Relaxed structures: Ca2PtZn3Ga4

In Ca2PtZn3Ga4, one Ca atom in 8 was replaced by Na, Sr or Zr. All runs used one cell of 40 atoms, in which the atoms and the lattice relaxed.

Ca2PtZn3Ga4 (P-4m2), relaxed in r2SCAN:
{"group": "P-4m2", "cell": {"a": 4.198, "c": 10.657}, "sites": [["Ca", "2g", 0, 0.5, 0.7544], ["Ga", "1c", 0.5, 0.5, 0.5], ["Ga", "1d", 0, 0, 0.5], ["Ga", "2g", 0, 0.5, 0.1313], ["Pt", "1a", 0, 0, 0], ["Zn", "1b", 0.5, 0.5, 0], ["Zn", "2g", 0, 0.5, 0.3623]]}

Ca2PtZn3Ga4 (P-4m2), relaxed in PBEsol:
{"group": "P-4m2", "cell": {"a": 4.163, "c": 10.638}, "sites": [["Ca", "2g", 0, 0.5, 0.7546], ["Ga", "1c", 0.5, 0.5, 0.5], ["Ga", "1d", 0, 0, 0.5], ["Ga", "2g", 0, 0.5, 0.1325], ["Pt", "1a", 0, 0, 0], ["Zn", "1b", 0.5, 0.5, 0], ["Zn", "2g", 0, 0.5, 0.3618]]}

Ca2PtZn3Ga4 (P-4m2), relaxed in HSE06:
{"group": "P-4m2", "cell": {"a": 4.24, "c": 10.755}, "sites": [["Ca", "2g", 0, 0.5, 0.7565], ["Ga", "1c", 0.5, 0.5, 0.5], ["Ga", "1d", 0, 0, 0.5], ["Ga", "2g", 0, 0.5, 0.1287], ["Pt", "1a", 0, 0, 0], ["Zn", "1b", 0.5, 0.5, 0], ["Zn", "2g", 0, 0.5, 0.3605]]}

Na substituting for Ca in Ca2PtZn3Ga4 (P-4m2), 1 in 8, relaxed in r2SCAN:
40
Lattice="0 -8.3904 0 -8.385 0 0 4.1925 4.1952 -10.6653" pbc="T T T"
Pt 0 -4.193 -10.653
Zn -2.082 -2.098 -10.662
Zn 2.082 -2.098 -10.662
Pt 0 -0.002 -10.653
Ga -2.107 -4.195 -9.264
Ga 2.107 -4.195 -9.264
Ga -2.107 0 -9.264
Ga 2.107 0 -9.264
Ca -4.193 -2.098 -8.052
Na -4.193 2.098 -8.064
Ca 0 2.098 -8.051
Ca 0 -2.098 -8.019
Zn -2.109 -4.207 -6.8
Zn 2.109 -4.207 -6.8
Zn -2.109 0.011 -6.8
Zn 2.109 0.011 -6.8
Ga -2.093 -6.293 -5.325
Ga 2.093 -6.293 -5.325
Ga -4.193 -4.186 -5.317
Ga 0 -4.218 -5.338
Ga -6.266 -2.098 -5.338
Ga -2.119 -2.098 -5.338
Ga -4.193 -0.01 -5.317
Ga 0 0.022 -5.338
Zn -4.193 -6.293 -3.862
Zn 0 -2.098 -3.908
Zn 0 -6.293 -3.84
Zn -4.193 -2.098 -3.834
Ca -6.286 -4.198 -2.625
Ca -2.099 -4.198 -2.625
Ca -6.286 0.003 -2.625
Ca -2.099 0.003 -2.625
Ga 0 -2.098 -1.452
Ga -4.193 -6.293 -1.399
Ga 0 -6.293 -1.376
Ga -4.193 -2.098 -1.373
Pt 0 -4.176 -0.014
Zn -6.328 -2.098 -0.012
Zn -2.057 -2.098 -0.012
Pt 0 -0.019 -0.014

Na substituting for Ca in Ca2PtZn3Ga4 (P-4m2), 1 in 8, relaxed in PBEsol:
40
Lattice="0 -8.3193 0 -8.3112 0 0 4.1556 4.1597 -10.6585" pbc="T T T"
Zn -2.066 -2.08 -10.656
Zn 2.066 -2.08 -10.656
Pt 0 -4.157 -10.647
Pt 0 -0.003 -10.647
Ga -2.089 -4.16 -9.245
Ga 2.089 -4.16 -9.245
Ga -2.089 0 -9.245
Ga 2.089 0 -9.245
Na -4.156 2.08 -8.063
Ca -4.156 -2.08 -8.05
Ca 0 -2.08 -8.02
Ca 0 2.08 -8.049
Zn -2.09 -4.169 -6.802
Zn 2.09 -4.169 -6.802
Zn -2.09 0.01 -6.802
Zn 2.09 0.01 -6.802
Ga -2.073 -6.239 -5.32
Ga 2.073 -6.239 -5.32
Ga 0 -4.18 -5.334
Ga -4.156 -4.15 -5.312
Ga -6.213 -2.08 -5.333
Ga -2.098 -2.08 -5.333
Ga -4.156 -0.01 -5.312
Ga 0 0.02 -5.334
Zn -4.156 -6.239 -3.853
Zn 0 -2.08 -3.896
Zn 0 -6.239 -3.833
Zn -4.156 -2.08 -3.826
Ca -6.23 -4.162 -2.62
Ca -2.081 -4.162 -2.62
Ca -6.23 0.002 -2.62
Ca -2.081 0.002 -2.62
Ga 0 -2.08 -1.46
Ga -4.156 -6.239 -1.412
Ga 0 -6.239 -1.393
Ga -4.156 -2.08 -1.389
Pt 0 -4.143 -0.017
Zn -6.266 -2.08 -0.012
Zn -2.045 -2.08 -0.012
Pt 0 -0.016 -0.017

Na substituting for Ca in Ca2PtZn3Ga4 (P-4m2), 1 in 8, relaxed in HSE06:
40
Lattice="0 -8.4794 0 -8.4737 0 0 4.2369 4.2397 -10.7548" pbc="T T T"
Zn -2.09 -2.12 -10.75
Zn 2.09 -2.12 -10.75
Pt 0 -4.242 -10.741
Pt 0 0.003 -10.741
Ga -2.13 -4.235 -9.369
Ga 2.13 -4.235 -9.369
Ga -2.13 -0.004 -9.369
Ga 2.13 -0.004 -9.369
Ca -4.237 -2.12 -8.148
Ca 0 -2.12 -8.095
Na -4.237 2.12 -8.148
Ca 0 2.12 -8.146
Zn -2.136 -4.257 -6.875
Zn 2.136 -4.257 -6.875
Zn -2.136 0.017 -6.875
Zn 2.136 0.017 -6.875
Ga -2.105 -6.36 -5.361
Ga 2.105 -6.36 -5.361
Ga 0 -4.275 -5.386
Ga -4.237 -4.223 -5.356
Ga -6.321 -2.12 -5.388
Ga -2.152 -2.12 -5.388
Ga -4.237 -0.017 -5.356
Ga 0 0.035 -5.386
Zn 0 -2.12 -3.951
Zn -4.237 -6.36 -3.884
Zn 0 -6.36 -3.836
Zn -4.237 -2.12 -3.837
Ca -6.353 -4.246 -2.627
Ca -2.121 -4.246 -2.627
Ca -6.353 0.006 -2.627
Ca -2.121 0.006 -2.627
Ga 0 -2.12 -1.473
Ga -4.237 -6.36 -1.39
Ga 0 -6.36 -1.335
Ga -4.237 -2.12 -1.344
Pt 0 -4.198 -0.017
Zn -6.417 -2.12 -0.014
Zn -2.056 -2.12 -0.014
Pt 0 -0.041 -0.017

Sr substituting for Ca in Ca2PtZn3Ga4 (P-4m2), 1 in 8, relaxed in r2SCAN:
40
Lattice="0 -8.4312 0 -8.4316 0 0 4.2158 4.2156 -10.6577" pbc="T T T"
Zn -2.061 2.108 -10.655
Zn 2.061 2.108 -10.655
Ga -2.092 -4.201 -9.277
Ga 2.092 -4.201 -9.277
Ga -2.092 -0.015 -9.277
Ga 2.092 -0.015 -9.277
Ca 0 -2.108 -8.062
Ca -4.216 -2.108 -8.037
Sr -4.216 2.108 -8.019
Ca 0 2.108 -8.032
Zn -2.085 -4.192 -6.788
Zn 2.085 -4.192 -6.788
Zn -2.085 -0.024 -6.788
Zn 2.085 -0.024 -6.788
Ga -4.216 -4.204 -5.329
Ga 0 -4.195 -5.307
Ga -2.087 -2.108 -5.305
Ga 2.087 -2.108 -5.305
Ga -4.216 -0.012 -5.329
Ga 0 -0.021 -5.307
Ga -2.095 2.108 -5.33
Ga 2.095 2.108 -5.33
Zn -4.216 -6.323 -3.884
Zn 0 -6.323 -3.878
Zn -4.216 -2.108 -3.876
Zn 0 -2.108 -3.804
Ca -6.322 -4.212 -2.613
Ca -2.109 -4.212 -2.613
Ca -6.322 -0.004 -2.613
Ca -2.109 -0.004 -2.613
Ga -4.216 -6.323 -1.409
Ga 0 -6.323 -1.429
Ga -4.216 -2.108 -1.422
Ga 0 -2.108 -1.326
Pt 0 -8.389 -0.001
Zn -6.334 -6.323 -0.022
Zn -2.098 -6.323 -0.022
Pt 0 -4.258 -0.001
Pt -4.216 -4.219 -0.024
Pt -4.216 0.004 -0.024

Sr substituting for Ca in Ca2PtZn3Ga4 (P-4m2), 1 in 8, relaxed in PBEsol:
40
Lattice="0 -8.359 0 -8.3581 0 0 4.179 4.1795 -10.6376" pbc="T T T"
Zn -2.046 2.09 -10.632
Zn 2.046 2.09 -10.632
Ga -2.074 -4.165 -9.245
Ga 2.074 -4.165 -9.245
Ga -2.074 -0.014 -9.245
Ga 2.074 -0.014 -9.245
Ca -4.179 -2.09 -8.025
Ca 0 -2.09 -8.048
Sr -4.179 2.09 -8.004
Ca 0 2.09 -8.021
Zn -2.067 -4.155 -6.783
Zn 2.067 -4.155 -6.783
Zn -2.067 -0.024 -6.783
Zn 2.067 -0.024 -6.783
Ga -4.179 -4.169 -5.322
Ga 0 -4.158 -5.296
Ga -2.069 -2.09 -5.294
Ga 2.069 -2.09 -5.294
Ga -4.179 -0.011 -5.322
Ga 0 -0.022 -5.296
Ga -2.079 2.09 -5.324
Ga 2.079 2.09 -5.324
Zn -4.179 -6.269 -3.872
Zn 0 -6.269 -3.868
Zn -4.179 -2.09 -3.863
Zn 0 -2.09 -3.789
Ca -6.268 -4.176 -2.605
Ca -2.09 -4.176 -2.605
Ca -6.268 -0.004 -2.605
Ca -2.09 -0.004 -2.605
Ga -4.179 -6.269 -1.423
Ga 0 -6.269 -1.44
Ga -4.179 -2.09 -1.429
Ga 0 -2.09 -1.336
Pt 0 -8.317 0.001
Zn -6.277 -6.269 -0.023
Zn -2.081 -6.269 -0.023
Pt -4.179 -4.184 -0.023
Pt 0 -4.221 0.001
Pt -4.179 0.005 -0.023

Sr substituting for Ca in Ca2PtZn3Ga4 (P-4m2), 1 in 8, relaxed in HSE06:
40
Lattice="0 -8.5195 0 -8.5122 0 0 4.2561 4.2597 -10.7536" pbc="T T T"
Zn -2.057 2.13 -10.748
Zn 2.057 2.13 -10.748
Ga -2.113 -4.249 -9.388
Ga 2.113 -4.249 -9.388
Ga -2.113 -0.011 -9.388
Ga 2.113 -0.011 -9.388
Ca 0 -2.13 -8.168
Ca -4.256 -2.13 -8.122
Sr -4.256 2.13 -8.118
Ca 0 2.13 -8.115
Zn -2.106 -4.236 -6.87
Zn 2.106 -4.236 -6.87
Zn -2.106 -0.024 -6.87
Zn 2.106 -0.024 -6.87
Ga -4.256 -4.258 -5.378
Ga 0 -4.225 -5.353
Ga -2.095 -2.13 -5.353
Ga 2.095 -2.13 -5.353
Ga -4.256 -0.001 -5.378
Ga 0 -0.034 -5.353
Ga -2.127 2.13 -5.381
Ga 2.127 2.13 -5.381
Zn -4.256 -6.39 -3.885
Zn 0 -6.39 -3.915
Zn -4.256 -2.13 -3.909
Zn 0 -2.13 -3.795
Ca -6.383 -4.253 -2.615
Ca -2.129 -4.253 -2.615
Ca -6.383 -0.007 -2.615
Ca -2.129 -0.007 -2.615
Ga -4.256 -6.39 -1.378
Ga 0 -6.39 -1.443
Ga -4.256 -2.13 -1.427
Ga 0 -2.13 -1.275
Pt 0 -8.454 -0.002
Zn -6.413 -6.39 -0.02
Zn -2.099 -6.39 -0.02
Pt -4.256 -4.261 -0.025
Pt 0 -4.326 -0.002
Pt -4.256 0.002 -0.025

Zr substituting for Ca in Ca2PtZn3Ga4 (P-4m2), 1 in 8, relaxed in r2SCAN:
40
Lattice="0 -8.2806 0 -8.2836 0 0 4.1418 4.1403 -10.7298" pbc="T T T"
Pt 0 -4.123 -10.66
Zn -2.082 -2.07 -10.687
Zn 2.082 -2.07 -10.687
Pt 0 -0.017 -10.66
Ga -2.121 -4.196 -9.274
Ga 2.121 -4.196 -9.274
Ga -2.121 0.056 -9.274
Ga 2.121 0.056 -9.274
Ca -4.142 -2.07 -8.079
Ca 0 -2.07 -8.068
Zr -4.142 2.07 -8.115
Ca 0 2.07 -8.107
Zn -2.127 -4.189 -6.867
Zn 2.127 -4.189 -6.867
Zn -2.127 0.048 -6.867
Zn 2.127 0.048 -6.867
Ga -6.169 -6.21 -5.36
Ga -2.115 -6.21 -5.36
Ga -4.142 -4.177 -5.355
Ga 0 -4.157 -5.43
Ga -6.186 -2.07 -5.413
Ga -2.097 -2.07 -5.413
Ga -4.142 0.037 -5.355
Ga 0 0.016 -5.43
Zn 0 -2.07 -3.971
Zn 0 -6.21 -3.905
Zn -4.142 -2.07 -3.859
Zn -4.142 -6.21 -3.82
Ca -6.223 -4.135 -2.641
Ca -2.061 -4.135 -2.641
Ca -6.223 -0.005 -2.641
Ca -2.061 -0.005 -2.641
Ga 0 -2.07 -1.515
Ga -4.142 -6.21 -1.388
Ga 0 -6.21 -1.433
Ga -4.142 -2.07 -1.346
Pt 0 -4.117 -0.026
Zn -6.292 -2.07 -0.001
Zn -1.991 -2.07 -0.001
Pt 0 -0.023 -0.026

Zr substituting for Ca in Ca2PtZn3Ga4 (P-4m2), 1 in 8, relaxed in PBEsol:
40
Lattice="0 -8.2005 0 -8.1967 0 0 4.0984 4.1002 -10.7443" pbc="T T T"
Pt 0 -4.093 -10.671
Zn -2.069 -2.05 -10.692
Zn 2.069 -2.05 -10.692
Pt 0 -0.007 -10.671
Ga -2.104 -4.158 -9.273
Ga 2.104 -4.158 -9.273
Ga -2.104 0.058 -9.273
Ga 2.104 0.058 -9.273
Ca -4.098 -2.05 -8.087
Ca 0 -2.05 -8.086
Zr -4.098 2.05 -8.121
Ca 0 2.05 -8.112
Zn -2.111 -4.152 -6.884
Zn 2.111 -4.152 -6.884
Zn -2.111 0.052 -6.884
Zn 2.111 0.052 -6.884
Ga -6.102 -6.15 -5.366
Ga -2.095 -6.15 -5.366
Ga -4.098 -4.136 -5.352
Ga 0 -4.116 -5.444
Ga -6.121 -2.05 -5.429
Ga -2.075 -2.05 -5.429
Ga -4.098 0.036 -5.352
Ga 0 0.015 -5.444
Zn 0 -2.05 -3.971
Zn 0 -6.15 -3.905
Zn -4.098 -2.05 -3.856
Zn -4.098 -6.15 -3.806
Ca -6.157 -4.097 -2.645
Ca -2.04 -4.097 -2.645
Ca -6.157 -0.003 -2.645
Ca -2.04 -0.003 -2.645
Ga 0 -6.15 -1.451
Ga 0 -2.05 -1.536
Ga -4.098 -6.15 -1.388
Ga -4.098 -2.05 -1.374
Pt 0 -4.074 -0.033
Zn -6.221 -2.05 -0.004
Zn -1.975 -2.05 -0.004
Pt 0 -0.026 -0.033

Zr substituting for Ca in Ca2PtZn3Ga4 (P-4m2), 1 in 8, relaxed in HSE06:
40
Lattice="0 -8.3536 0 -8.3393 0 0 4.1696 4.1768 -10.8486" pbc="T T T"
Pt 0 -4.119 -10.765
Zn -2.087 -2.088 -10.799
Zn 2.087 -2.088 -10.799
Pt 0 -0.058 -10.765
Zn -2.193 2.088 -10.845
Zn 2.193 2.088 -10.845
Ga -2.142 -4.246 -9.395
Ga 2.142 -4.246 -9.395
Ga -2.142 0.069 -9.395
Ga 2.142 0.069 -9.395
Zr -4.17 2.088 -8.292
Ca -4.17 -2.088 -8.187
Ca 0 -2.088 -8.159
Ca 0 2.088 -8.233
Zn -2.154 -4.233 -6.963
Zn 2.154 -4.233 -6.963
Zn -2.154 0.056 -6.963
Zn 2.154 0.056 -6.963
Ga 0 -4.201 -5.498
Ga -6.211 -2.088 -5.478
Ga -2.128 -2.088 -5.478
Ga 0 0.024 -5.498
Ga -4.17 -4.203 -5.404
Ga -4.17 0.026 -5.404
Ga -6.215 2.088 -5.426
Ga -2.125 2.088 -5.426
Zn 0 -2.088 -4.014
Zn -4.17 -6.265 -3.856
Zn 0 -6.265 -3.93
Zn -4.17 -2.088 -3.847
Ca -6.264 -4.164 -2.643
Ca -2.076 -4.164 -2.643
Ca -6.264 -0.013 -2.643
Ca -2.076 -0.013 -2.643
Ga 0 -2.088 -1.521
Ga -4.17 -6.265 -1.411
Ga 0 -6.265 -1.437
Ga -4.17 -2.088 -1.28
Pt 0 -4.17 -0.035
Pt 0 -0.007 -0.035
